Computed properties of ReNb2S3Se3 (P3m1)

ReNb2S3Se3 was built from TaPt2S3Se3 (P3m1; itself made from PtSSe by substitution) by replacing Pt by Nb, then replacing Ta by Re.

How was it computed?
r2SCAN+D3(BJ): meta-GGA DFT (VASP), gave the structure

Computing times, on virtual CPUs of a shared Intel Xeon server
Method | k-points | One run
r2SCAN+D3(BJ) (VASP) | 11×11×2 | not given
r2SCAN+D3(BJ) (GPAW) | 11×11×2 | 3.5 min on 6 CPUs
r2SCAN+SOC (VASP) | 11×11×2 | not given
r2SCAN-L (VASP) | 11×11×2 | not given
r2SCAN+rVV10 (VASP) | 11×11×2 | not given
PBEsol+DMFT (w2dynamics) | 12×12×2 | not given
One run is the wall time to compute the 9-atom cell from scratch, at fixed geometry with those k-points, plus any analysis of its bands, orbitals and charges, which differs between methods. DMFT's k-points and times are for primitive cells, which can have fewer atoms, and one run covers its bands and all the iterations of its loop.

A machine-learned potential finds that this structure, once disturbed, distorts and gains at least 110 meV per atom. The formation energy's elemental references include the S8 molecule. The density of states is a broadened average over interpolated bands, and can be 20% or more from the value at the Fermi level itself.

Where are the atoms?
data_ReNb2S3Se3
_symmetry_space_group_name_H-M 'P3m1'
_symmetry_Int_Tables_number 156
_cell_length_a 3.392
_cell_length_b 3.392
_cell_length_c 17.934
_cell_angle_alpha 90
_cell_angle_beta 90
_cell_angle_gamma 120
loop_
_atom_site_label
_atom_site_fract_x
_atom_site_fract_y
_atom_site_fract_z
S1 0.6667 0.3333 0.084
S2 0.6667 0.3333 0.4241
S3 0.6667 0.3333 0.7478
Se1 0 0 0.2457
Se2 0 0 0.5811
Se3 0 0 0.9057
Re1 0.3333 0.6667 0.6711
Nb1 0.3333 0.6667 0.0003
Nb2 0.3333 0.6667 0.3403

What does the calculation predict?
Method | Formation energy (eV/atom) | Volume per atom (Å³) | Density of states at E_F (states/eV per atom)
r2SCAN+D3(BJ) | −0.776 | 19.86 | 0.88

It has no band gap in r2SCAN+D3(BJ), and the states at the Fermi level are mainly Re d and Nb d. The hybrid HSE06+D3(BJ) in the program VASP has no result, as it failed a test of convergence. Dynamical mean-field theory (PBEsol+DMFT in w2dynamics; U = 3 eV and J = 0.48 eV on Nb d; a static U of 3 eV on S p and 3 eV on Se p) describes the paramagnet at 600 K. Such results depend on U and J, and some true Mott insulators stay metals. The paramagnet is a Fermi liquid. It has a mass enhancement of 1.0 and no large unscreened d moment.